Computed properties of Li2AgAuO2 (Fmmm)

The starting structure is that of CsAgO (I4/mmm), with half of the Ag replaced by Au and Cs replaced by Li in one ordered arrangement.

PBEsol: plane-wave DFT (VASP), gave the structure
PBE0: hybrid DFT (VASP), at the PBEsol geometry
SevenNet-0: machine-learned potential, relaxed for itself
r2SCAN+D3(BJ): meta-GGA DFT (GPAW), at the PBEsol geometry

Computing times, on virtual CPUs of a shared server
Method | k-points | One run
PBEsol (VASP) | 7×7×7 | not given
r2SCAN+D3(BJ) (GPAW) | 7×7×7 | 22 min on 8 CPUs
PBE0 (VASP) | 4×4×4 | not given
SevenNet-0 | n/a | under 1 s on 1 CPU
One run is the wall time to compute the 12-atom cell from scratch, at fixed geometry with those k-points, plus any analysis of its bands, orbitals and charges, which differs between methods.

The PBE0 k-mesh misses a band edge, which was reached by a step of 0.14 eV along the PBEsol bands.

Orthorhombic, Fmmm (No. 69), with a = 3.840 Å, b = 12.565 Å, c = 13.034 Å
Li 16m (0, 0.1771, 0.3193)
O 16m (0, 0.1617, 0.1609)
Ag 8h (0, 0.1631, 0)
Au 8i (0, 0, 0.1617)

Li has 4 O at 1.95 to 2.07 Å.

Property | Method and value
Band gap (eV) | PBEsol gives 1.36, PBE0 gives 3.01, r2SCAN+D3(BJ) gives 1.71
Formation energy (eV/atom) | PBEsol gives −1.048, SevenNet-0 gives −1.034
Volume per atom (Å³) | PBEsol gives 13.10, SevenNet-0 gives 13.84
Bulk modulus (GPa) | SevenNet-0 gives 54
Harmonic-mean electron mass (m_e) | PBEsol gives 0.735

In PBEsol the gap is indirect; the valence edge is mainly O p, Ag d and Au d.

At 0 K, SevenNet-0 finds no imaginary vibration in a supercell of 24 atoms.